Relaxed structures: BaSrGe3

In BaSrGe3, one Ge atom in 18 (site 2 of 3) was replaced by Al, Sn or Bi. All runs used one cell of 30 atoms, in which the atoms and the lattice relaxed.

BaSrGe3 (C2/c), relaxed in r2SCAN:
{"group": "C2/c", "cell": {"a": 4.919, "b": 27.741, "c": 4.2, "beta": 90.02}, "sites": [["Ba", "4e", 0, 0.0742, 0.75], ["Ge", "4e", 0, 0.3208, 0.25], ["Ge", "4e", 0, 0.3758, 0.75], ["Ge", "4e", 0, 0.4746, 0.75], ["Sr", "4e", 0, 0.2023, 0.25]]}

BaSrGe3 (C2/c), relaxed in PBEsol:
{"group": "C2/c", "cell": {"a": 4.843, "b": 26.929, "c": 4.219, "beta": 90.01}, "sites": [["Ba", "4e", 0, 0.0736, 0.25], ["Ge", "4e", 0, 0.3221, 0.75], ["Ge", "4e", 0, 0.3776, 0.25], ["Ge", "4e", 0, 0.4747, 0.25], ["Sr", "4e", 0, 0.2021, 0.75]]}

BaSrGe3 (C2/c), relaxed in HSE06:
{"group": "C2/c", "cell": {"a": 4.94, "b": 27.605, "c": 4.195, "beta": 90.02}, "sites": [["Ba", "4e", 0, 0.0742, 0.75], ["Ge", "4e", 0, 0.3214, 0.25], ["Ge", "4e", 0, 0.3765, 0.75], ["Ge", "4e", 0, 0.4745, 0.75], ["Sr", "4e", 0, 0.2021, 0.25]]}

Al substituting for Ge (site 2 of 3) in BaSrGe3 (C2/c), 1 in 18, relaxed in r2SCAN:
30
Lattice="-4.971 0 4.2264 4.9713 0 8.453 -2.4857 13.4816 -4.2265" pbc="T T T"
Ba -2.448 11.469 -0.991
Ba 0.022 2.029 1.031
Ge -0.015 10.165 1.046
Ge -2.486 4.768 1.057
Sr -2.486 8.02 1.057
Ge -4.956 10.165 1.067
Ge -5.245 12.812 1.06
Ge 0.274 12.812 1.053
Ba -2.523 11.469 3.104
Ge -2.303 0.618 3.173
Ge -2.497 3.274 3.164
Sr -4.971 5.416 3.17
Sr -0.01 5.443 3.174
Ge -4.971 8.647 3.17
Ge -0.006 8.737 3.207
Ba 0 1.982 5.283
Ge -2.474 4.809 5.267
Ge 2.474 4.809 5.299
Sr -2.477 8.05 5.29
Sr 2.478 8.05 5.276
Ge 0 10.287 5.283
Al 0 12.82 5.283
Ge 2.303 0.618 7.393
Ge -2.485 0.697 7.396
Ge -2.485 3.34 7.396
Ge 2.497 3.274 7.403
Sr 0.01 5.443 7.392
Ge 0.006 8.737 7.359
Ba -2.485 11.432 7.396
Ba -0.022 2.029 9.536

Al substituting for Ge (site 2 of 3) in BaSrGe3 (C2/c), 1 in 18, relaxed in PBEsol:
30
Lattice="-4.8842 0 4.2061 4.8868 0 8.4153 -2.4434 13.3004 -4.2077" pbc="T T T"
Ba -2.416 11.322 -0.987
Ba 0.019 1.998 1.022
Ge -0.024 10.052 1.045
Ge -5.173 12.641 1.049
Ge -2.442 4.695 1.051
Sr -2.442 7.908 1.051
Ge -4.861 10.052 1.058
Ge 0.288 12.641 1.054
Ge -2.461 3.214 3.147
Ba -2.469 11.322 3.09
Ge -2.242 0.629 3.159
Sr -4.884 5.356 3.154
Sr -0.006 5.371 3.157
Ge -4.884 8.557 3.154
Ge 0 8.616 3.186
Ge -2.427 4.727 5.237
Ba 0.001 1.958 5.259
Ge 2.429 4.727 5.28
Sr -2.435 7.936 5.262
Sr 2.437 7.936 5.256
Ge 0.001 10.139 5.259
Al 0.001 12.651 5.259
Ge 0.002 8.616 7.332
Ge 2.244 0.629 7.359
Ge -2.441 0.684 7.362
Ge 2.464 3.214 7.37
Ge -2.441 3.266 7.362
Sr 0.008 5.371 7.361
Ba -2.441 11.279 7.362
Ba -0.017 1.998 9.496

Al substituting for Ge (site 2 of 3) in BaSrGe3 (C2/c), 1 in 18, relaxed in HSE06:
30
Lattice="-4.9893 0 4.2222 4.9897 0 8.4448 -2.4948 13.4154 -4.2224" pbc="T T T"
Ba -2.459 11.413 -0.994
Ba 0.015 2.021 1.03
Ge -0.046 10.149 1.047
Ge -2.495 4.723 1.056
Sr -2.495 7.977 1.056
Ge -4.943 10.149 1.064
Ge -5.331 12.752 1.059
Ge 0.341 12.752 1.052
Ba -2.531 11.413 3.105
Ge -2.256 0.614 3.179
Ge -2.554 3.236 3.166
Sr -4.989 5.394 3.167
Sr -0.012 5.408 3.164
Ge -4.989 8.643 3.167
Ge 0.006 8.707 3.197
Ba 0 1.978 5.278
Ge -2.466 4.773 5.252
Ge 2.466 4.773 5.304
Sr -2.492 8.012 5.282
Sr 2.492 8.012 5.273
Ge 0 10.243 5.278
Al 0 12.766 5.278
Ge 2.257 0.614 7.377
Ge -2.495 0.67 7.389
Ge 2.555 3.236 7.39
Ge -2.495 3.297 7.389
Sr 0.013 5.408 7.391
Ge -0.006 8.707 7.359
Ba -2.495 11.372 7.389
Ba -0.015 2.021 9.526

Sn substituting for Ge (site 2 of 3) in BaSrGe3 (C2/c), 1 in 18, relaxed in r2SCAN:
30
Lattice="-4.9201 0 4.2164 4.9173 0 8.43 -2.4587 14.0364 -4.215" pbc="T T T"
Ba -2.433 11.904 -1.027
Ge -0.003 13.33 1.043
Ba 0.005 2.136 1.081
Ge -2.46 5.042 1.054
Sr -2.46 8.336 1.054
Ge -4.919 10.51 1.057
Ge 0 10.51 1.051
Ge -4.917 13.33 1.066
Ba -2.486 11.904 3.135
Ge -2.47 3.521 3.167
Sr -4.92 5.687 3.163
Sr 0.004 5.676 3.164
Ge -4.92 8.962 3.163
Ge 0.008 8.973 3.153
Ge -2.508 0.832 3.285
Ba -0.001 2.119 5.269
Ge -2.455 5.036 5.271
Ge 2.453 5.036 5.267
Sr -2.466 8.329 5.26
Sr 2.464 8.329 5.278
Ge -0.001 10.463 5.269
Sn -0.001 13.377 5.269
Ge 2.506 0.832 7.253
Ge -2.461 0.69 7.378
Ge -2.461 3.498 7.378
Ge 2.468 3.521 7.372
Sr -0.007 5.676 7.375
Ge -0.011 8.973 7.385
Ba -2.461 11.879 7.378
Ba -0.007 2.136 9.458

Sn substituting for Ge (site 2 of 3) in BaSrGe3 (C2/c), 1 in 18, relaxed in PBEsol:
30
Lattice="-4.8726 0 4.2282 4.8629 0 8.4454 -2.4314 13.5417 -4.2227" pbc="T T T"
Ba -2.407 11.487 -1.071
Ge -4.863 10.216 1.047
Ba -0.014 2.067 1.127
Ge -2.436 4.818 1.058
Sr -2.436 8.059 1.058
Ge -0.008 10.216 1.069
Ge -4.671 12.84 1.062
Ge -0.2 12.84 1.054
Ge -2.434 3.337 3.192
Sr -4.872 5.475 3.172
Sr -0.003 5.475 3.171
Ge -4.872 8.715 3.172
Ge 0.01 8.694 3.164
Ba -2.464 11.487 3.187
Ge -2.719 0.768 3.313
Ba -0.004 2.019 5.281
Ge -2.436 4.827 5.291
Ge 2.428 4.827 5.271
Sr -2.452 8.047 5.271
Sr 2.444 8.047 5.29
Ge -0.004 10.132 5.281
Sn -0.004 12.915 5.281
Ge 2.711 0.768 7.248
Ge -2.44 0.662 7.395
Ge -2.44 3.332 7.395
Ge 2.426 3.337 7.369
Sr -0.005 5.475 7.391
Ge -0.019 8.694 7.397
Ba -2.44 11.481 7.395
Ba 0.006 2.067 9.434

Sn substituting for Ge (site 2 of 3) in BaSrGe3 (C2/c), 1 in 18, relaxed in HSE06:
30
Lattice="-4.9638 0 4.2287 4.9527 0 8.4448 -2.4764 13.8014 -4.2224" pbc="T T T"
Ba -2.452 11.701 -1.06
Ge -0.164 13.093 1.049
Ba -0.004 2.108 1.119
Ge -2.481 4.914 1.058
Sr -2.481 8.206 1.058
Ge -4.941 10.383 1.052
Ge -0.021 10.383 1.064
Ge -4.798 13.093 1.067
Ge -2.477 3.414 3.187
Sr -4.963 5.572 3.173
Sr 0 5.578 3.168
Ge -4.963 8.85 3.173
Ge 0.016 8.857 3.163
Ba -2.51 11.701 3.176
Ge -2.741 0.791 3.309
Ba -0.005 2.07 5.281
Ge -2.481 4.932 5.287
Ge 2.472 4.932 5.274
Sr -2.494 8.205 5.271
Sr 2.485 8.205 5.291
Ge -0.005 10.326 5.281
Sn -0.005 13.168 5.281
Ge 2.732 0.791 7.252
Ge -2.487 0.674 7.395
Ge -2.487 3.423 7.395
Ge 2.468 3.414 7.374
Sr -0.009 5.578 7.393
Ge -0.025 8.857 7.398
Ba -2.487 11.691 7.395
Ba -0.005 2.108 9.442

Bi substituting for Ge (site 2 of 3) in BaSrGe3 (C2/c), 1 in 18, relaxed in r2SCAN:
30
Lattice="-4.8936 0 4.2007 4.8902 0 8.3979 -2.4451 14.3887 -4.1989" pbc="T T T"
Ba -2.382 12.163 -1.009
Ge -4.9 10.674 1.04
Ge 0.003 13.851 1.041
Ba -0.031 2.235 1.082
Ge -2.447 5.136 1.05
Sr -2.447 8.495 1.05
Ge 0.007 10.674 1.061
Ge -4.896 13.851 1.06
Ge 0.004 9.102 3.146
Ba -2.511 12.163 3.11
Ge -2.465 3.641 3.173
Sr -4.893 5.827 3.151
Sr 0.005 5.802 3.156
Ge -4.893 9.123 3.151
Ge -2.481 0.997 3.285
Ba -0.001 2.248 5.249
Ge 2.452 5.163 5.238
Sr -2.464 8.47 5.243
Ge -0.001 10.583 5.249
Bi -0.001 13.693 5.249
Ge -2.454 5.163 5.261
Sr 2.461 8.47 5.256
Ge 2.478 0.997 7.214
Ge -2.448 0.834 7.35
Ge -2.448 3.595 7.35
Ge 2.462 3.641 7.326
Sr -0.008 5.802 7.343
Ba -2.448 12.099 7.35
Ge -0.007 9.102 7.353
Ba 0.028 2.235 9.417

Bi substituting for Ge (site 2 of 3) in BaSrGe3 (C2/c), 1 in 18, relaxed in PBEsol:
30
Lattice="-4.815 0 4.2243 4.8094 0 8.4423 -2.4047 13.9559 -4.2212" pbc="T T T"
Ba -2.388 11.816 -1.038
Ge -4.817 10.479 1.05
Ba -0.029 2.153 1.107
Ge -2.407 5.011 1.057
Sr -2.407 8.285 1.057
Ge 0.002 10.479 1.064
Ge -4.793 13.225 1.059
Ge -0.021 13.225 1.054
Ge 0.009 8.895 3.15
Ge -2.434 3.514 3.189
Sr 0.005 5.645 3.17
Sr -4.814 5.685 3.169
Ge -4.814 8.95 3.169
Ba -2.426 11.816 3.151
Ge -2.496 0.905 3.356
Ba -0.002 2.127 5.278
Ge -2.405 5 5.291
Ge 2.4 5 5.264
Sr -2.431 8.256 5.266
Sr 2.427 8.256 5.289
Ge -0.002 10.321 5.278
Bi -0.002 13.306 5.278
Ge 2.492 0.905 7.2
Ge -2.41 0.667 7.39
Ge -2.41 3.435 7.39
Ge 2.429 3.514 7.367
Sr -0.01 5.645 7.385
Ge -0.014 8.895 7.406
Ba -2.41 11.773 7.39
Ba 0.024 2.153 9.448

Bi substituting for Ge (site 2 of 3) in BaSrGe3 (C2/c), 1 in 18, relaxed in HSE06:
30
Lattice="-4.9027 0 4.1947 4.8991 0 8.3856 -2.4495 14.3977 -4.1928" pbc="T T T"
Ba -2.391 12.16 -1.011
Ge -2.451 5.12 1.049
Sr -2.451 8.502 1.049
Ge -4.911 10.693 1.038
Ge 0.004 13.867 1.038
Ba -0.032 2.242 1.079
Ge 0.009 10.693 1.06
Ge -4.907 13.867 1.06
Sr -4.902 5.833 3.146
Ge -4.902 9.137 3.146
Ge 0.005 9.117 3.142
Ba -2.511 12.16 3.109
Ge -2.471 3.628 3.167
Sr 0.007 5.805 3.152
Ge -2.485 1.005 3.273
Ba -0.001 2.256 5.242
Ge 2.458 5.149 5.23
Sr -2.469 8.473 5.236
Sr 2.466 8.473 5.248
Ge -0.002 10.6 5.242
Bi -0.001 13.703 5.242
Ge -2.461 5.149 5.254
Ge 2.482 1.005 7.21
Ge -2.453 0.86 7.339
Ge -2.453 3.578 7.339
Ge 2.468 3.628 7.316
Sr -0.01 5.805 7.331
Ge -0.008 9.117 7.341
Ba -2.453 12.098 7.339
Ba 0.029 2.242 9.405
